Relaxed structures: ScIr3

The outermost plane of Sc on both faces of a (111) film of ScIr3 was replaced by Li, Ti or La. The film has 16 atoms in its cell. They relaxed, at the in-plane lattice that an earlier step gave it.

A (111) film of ScIr3, about 9 Å thick, relaxed in PBEsol (GPAW):
16
Lattice="5.509 0 0 -2.7545 4.771 0 0 0 19.7472" pbc="T T F"
Sc 2.755 1.59 6.429
Ir 0 1.605 6.583
Ir -1.365 3.969 6.583
Ir 1.365 3.969 6.583
Ir 1.39 0.803 8.761
Ir 4.119 0.803 8.761
Sc 0 3.181 8.777
Ir 2.755 3.166 8.761
Sc 0 0 10.97
Ir 2.755 0.015 10.986
Ir 1.39 2.378 10.986
Ir 4.119 2.378 10.986
Ir 0 1.576 13.164
Ir -1.39 3.983 13.164
Ir 1.39 3.983 13.164
Sc 2.755 1.59 13.319

A (111) film of ScIr3, about 9 Å thick, relaxed in rev-vdW-DF2 (CP2K):
16
Lattice="5.509 0 0 -2.7545 4.771 0 0 0 19.7472" pbc="T T F"
Sc 2.755 1.59 6.371
Ir 0 1.608 6.548
Ir -1.362 3.967 6.548
Ir 1.362 3.967 6.548
Ir 1.39 0.803 8.748
Ir 4.119 0.803 8.748
Ir 2.755 3.166 8.748
Sc 0 3.181 8.773
Sc 0 0 10.975
Ir 2.755 0.015 10.999
Ir 1.39 2.378 10.999
Ir 4.119 2.378 10.999
Ir 0 1.573 13.199
Ir -1.392 3.985 13.199
Ir 1.392 3.985 13.199
Sc 2.755 1.59 13.376

A (111) film of ScIr3, about 9 Å thick, with Li for the outermost Sc, relaxed in PBEsol (GPAW):
16
Lattice="5.509 0 0 -2.7545 4.771 0 0 0 19.8734" pbc="T T F"
Li 2.755 1.59 6.386
Ir 0 1.608 6.711
Ir -1.362 3.967 6.711
Ir 1.362 3.967 6.711
Ir 1.427 0.824 8.773
Ir 4.082 0.824 8.773
Ir 2.755 3.123 8.773
Sc 0 3.181 8.946
Sc 0 0 10.928
Ir 2.755 0.057 11.1
Ir 1.427 2.357 11.1
Ir 4.082 2.357 11.1
Ir 0 1.573 13.162
Ir -1.392 3.984 13.162
Ir 1.392 3.984 13.162
Li 2.755 1.59 13.487

A (111) film of ScIr3, about 9 Å thick, with Ti for the outermost Sc, relaxed in PBEsol (GPAW):
16
Lattice="5.509 0 0 -2.7545 4.771 0 0 0 19.8734" pbc="T T F"
Ir 0 1.597 6.644
Ir -1.372 3.972 6.644
Ir 1.372 3.972 6.644
Ti 2.755 1.59 6.725
Ir 1.406 0.812 8.796
Ir 4.103 0.812 8.796
Ir 2.755 3.147 8.796
Sc 0 3.181 8.825
Sc 0 0 11.049
Ir 2.755 0.034 11.077
Ir 1.406 2.369 11.077
Ir 4.103 2.369 11.077
Ti 2.755 1.59 13.148
Ir 0 1.584 13.23
Ir -1.383 3.979 13.23
Ir 1.383 3.979 13.23

A (111) film of ScIr3, about 9 Å thick, with La for the outermost Sc, relaxed in PBEsol (GPAW):
16
Lattice="5.509 0 0 -2.7545 4.771 0 0 0 19.8734" pbc="T T F"
La 2.755 1.59 5.804
Ir 0 1.635 6.672
Ir -1.339 3.953 6.672
Ir 1.339 3.953 6.672
Ir 1.399 0.808 8.803
Ir 4.11 0.808 8.803
Ir 2.755 3.155 8.803
Sc 0 3.181 8.92
Sc 0 0 10.953
Ir 2.755 0.025 11.07
Ir 1.399 2.373 11.07
Ir 4.11 2.373 11.07
Ir 0 1.546 13.201
Ir -1.416 3.998 13.201
Ir 1.416 3.998 13.201
La 2.755 1.59 14.069

A (111) film of ScIr3, about 9 Å thick, with La for the outermost Sc, relaxed in rev-vdW-DF2 (CP2K):
16
Lattice="5.509 0 0 -2.7545 4.771 0 0 0 19.8734" pbc="T T F"
La 2.755 1.59 5.618
Ir 0 1.643 6.637
Ir -1.332 3.95 6.637
Ir 1.332 3.95 6.637
Ir 1.401 0.809 8.78
Ir 4.108 0.809 8.78
Ir 2.755 3.153 8.78
Sc 0 3.181 8.93
Sc 0 0 10.943
Ir 2.755 0.028 11.093
Ir 1.401 2.371 11.093
Ir 4.108 2.371 11.093
Ir 0 1.538 13.236
Ir -1.422 4.002 13.236
Ir 1.422 4.002 13.236
La 2.755 1.59 14.256
